Relaxed structures: Mg2Sc6O

In Mg2Sc6O, one Mg atom in 8 was replaced by Li or Ni. All runs used one cell of 36 atoms, in which the atoms and the lattice relaxed.

Li substituting for Mg in Mg2Sc6O (Fm-3m), 1 in 8, relaxed in r2SCAN:
{"group": "P-43m", "cell": {"a": 9.087}, "sites": [["Li", "1a", 0, 0, 0], ["Mg", "1b", 0.5, 0.5, 0.5], ["Mg", "3c", 0, 0.5, 0.5], ["Mg", "3d", 0, 0, 0.5], ["O", "4e", 0.25, 0.25, 0.25], ["Sc", "12i", 0.0054, 0.2494, 0.2494], ["Sc", "12i", 0.2495, 0.2495, 0.4956]]}

Li substituting for Mg in Mg2Sc6O (Fm-3m), 1 in 8, relaxed in PBEsol:
{"group": "P-43m", "cell": {"a": 8.994}, "sites": [["Li", "1a", 0, 0, 0], ["Mg", "1b", 0.5, 0.5, 0.5], ["Mg", "3c", 0, 0.5, 0.5], ["Mg", "3d", 0, 0, 0.5], ["O", "4e", 0.25, 0.25, 0.25], ["Sc", "12i", 0.0052, 0.2494, 0.2494], ["Sc", "12i", 0.2495, 0.2495, 0.4955]]}

Ni substituting for Mg in Mg2Sc6O (Fm-3m), 1 in 8, relaxed in r2SCAN:
{"group": "P-43m", "cell": {"a": 9.031}, "sites": [["Mg", "1b", 0.5, 0.5, 0.5], ["Mg", "3c", 0, 0.5, 0.5], ["Mg", "3d", 0, 0, 0.5], ["Ni", "1a", 0, 0, 0], ["O", "4e", 0.2495, 0.2495, 0.2495], ["Sc", "12i", 0.0039, 0.2419, 0.2419], ["Sc", "12i", 0.2474, 0.2474, 0.4956]]}

Ni substituting for Mg in Mg2Sc6O (Fm-3m), 1 in 8, relaxed in PBEsol:
{"group": "P-43m", "cell": {"a": 8.941}, "sites": [["Mg", "1b", 0.5, 0.5, 0.5], ["Mg", "3c", 0, 0.5, 0.5], ["Mg", "3d", 0, 0, 0.5], ["Ni", "1a", 0, 0, 0], ["O", "4e", 0.2495, 0.2495, 0.2495], ["Sc", "12i", 0.0039, 0.2419, 0.2419], ["Sc", "12i", 0.2476, 0.2476, 0.4957]]}
